Relaxed structures: NaAu3TiTe4

In NaAu3TiTe4, every Ti atom was replaced by V, Mn, Ge or Hf. Each began in the structure of NaAu3TiTe4, and the atoms and the lattice relaxed within its symmetry.

NaAu3TiTe4 (P-43m), relaxed in PBEsol (VASP):
{"group": "P-43m", "cell": {"a": 6.417}, "sites": [["Au", "3c", 0, 0.5, 0.5], ["Na", "1a", 0, 0, 0], ["Te", "4e", 0.2634, 0.2634, 0.2634], ["Ti", "1b", 0.5, 0.5, 0.5]]}

NaAu3TiTe4 (P-43m), relaxed in MS2 (GPAW):
{"group": "P-43m", "cell": {"a": 6.417}, "sites": [["Au", "3c", 0, 0.5, 0.5], ["Na", "1a", 0, 0, 0], ["Te", "4e", 0.2634, 0.2634, 0.2634], ["Ti", "1b", 0.5, 0.5, 0.5]]}

NaAu3TiTe4 (P-43m), relaxed in rMS-RPBEl (VASP):
{"group": "P-43m", "cell": {"a": 6.486}, "sites": [["Au", "3c", 0, 0.5, 0.5], ["Na", "1a", 0, 0, 0], ["Te", "4e", 0.2654, 0.2654, 0.2654], ["Ti", "1b", 0.5, 0.5, 0.5]]}

NaAu3VTe4 (P-43m), spin-polarized, relaxed in PBEsol (VASP):
{"group": "P-43m", "cell": {"a": 6.423}, "sites": [["Au", "3c", 0, 0.5, 0.5], ["Na", "1a", 0, 0, 0], ["Te", "4e", 0.2672, 0.2672, 0.2672], ["V", "1b", 0.5, 0.5, 0.5]]}

NaAu3VTe4 (P-43m), spin-polarized, relaxed in rMS-RPBEl (VASP):
{"group": "P-43m", "cell": {"a": 6.495}, "sites": [["Au", "3c", 0, 0.5, 0.5], ["Na", "1a", 0, 0, 0], ["Te", "4e", 0.2686, 0.2686, 0.2686], ["V", "1b", 0.5, 0.5, 0.5]]}

NaAu3MnTe4 (P-43m), spin-polarized, relaxed in PBEsol (VASP):
{"group": "P-43m", "cell": {"a": 6.412}, "sites": [["Au", "3c", 0, 0.5, 0.5], ["Mn", "1b", 0.5, 0.5, 0.5], ["Na", "1a", 0, 0, 0], ["Te", "4e", 0.2664, 0.2664, 0.2664]]}

NaAu3MnTe4 (P-43m), spin-polarized, relaxed in rMS-RPBEl (VASP):
{"group": "P-43m", "cell": {"a": 6.486}, "sites": [["Au", "3c", 0, 0.5, 0.5], ["Mn", "1b", 0.5, 0.5, 0.5], ["Na", "1a", 0, 0, 0], ["Te", "4e", 0.2665, 0.2665, 0.2665]]}

NaAu3GeTe4 (P-43m), unstable to distortion according to a learned potential, relaxed in PBEsol (VASP):
{"group": "P-43m", "cell": {"a": 6.494}, "sites": [["Au", "3c", 0, 0.5, 0.5], ["Ge", "1b", 0.5, 0.5, 0.5], ["Na", "1a", 0, 0, 0], ["Te", "4e", 0.2588, 0.2588, 0.2588]]}

NaAu3GeTe4 (P-43m), unstable to distortion according to a learned potential, relaxed in rMS-RPBEl (VASP):
{"group": "P-43m", "cell": {"a": 6.562}, "sites": [["Au", "3c", 0, 0.5, 0.5], ["Ge", "1b", 0.5, 0.5, 0.5], ["Na", "1a", 0, 0, 0], ["Te", "4e", 0.2621, 0.2621, 0.2621]]}

NaAu3HfTe4 (P-43m), relaxed in PBEsol (VASP):
{"group": "P-43m", "cell": {"a": 6.472}, "sites": [["Au", "3c", 0, 0.5, 0.5], ["Hf", "1b", 0.5, 0.5, 0.5], ["Na", "1a", 0, 0, 0], ["Te", "4e", 0.2583, 0.2583, 0.2583]]}

NaAu3HfTe4 (P-43m), relaxed in MS2 (GPAW):
{"group": "P-43m", "cell": {"a": 6.47}, "sites": [["Au", "3c", 0, 0.5, 0.5], ["Hf", "1b", 0.5, 0.5, 0.5], ["Na", "1a", 0, 0, 0], ["Te", "4e", 0.2587, 0.2587, 0.2587]]}

NaAu3HfTe4 (P-43m), relaxed in rMS-RPBEl (VASP):
{"group": "P-43m", "cell": {"a": 6.543}, "sites": [["Au", "3c", 0, 0.5, 0.5], ["Hf", "1b", 0.5, 0.5, 0.5], ["Na", "1a", 0, 0, 0], ["Te", "4e", 0.2609, 0.2609, 0.2609]]}

NaAu3MnTe4 (P-43m), held on the lattice of NaAu3TiTe4, spin-polarized, relaxed in r2SCAN (VASP):
{"group": "P-43m", "cell": {"a": 6.48}, "sites": [["Au", "3c", 0, 0.5, 0.5], ["Mn", "1b", 0.5, 0.5, 0.5], ["Na", "1a", 0, 0, 0], ["Te", "4e", 0.2624, 0.2624, 0.2624]]}

NaAu3MnTe4 (P-43m), held on the lattice of NaAu3TiTe4, spin-polarized, relaxed in PBEsol (VASP):
{"group": "P-43m", "cell": {"a": 6.418}, "sites": [["Au", "3c", 0, 0.5, 0.5], ["Mn", "1b", 0.5, 0.5, 0.5], ["Na", "1a", 0, 0, 0], ["Te", "4e", 0.2666, 0.2666, 0.2666]]}

NaAu3MnTe4 (P-43m), held on the lattice of NaAu3TiTe4, spin-polarized, relaxed in rMS-RPBEl (VASP):
{"group": "P-43m", "cell": {"a": 6.486}, "sites": [["Au", "3c", 0, 0.5, 0.5], ["Mn", "1b", 0.5, 0.5, 0.5], ["Na", "1a", 0, 0, 0], ["Te", "4e", 0.2665, 0.2665, 0.2665]]}
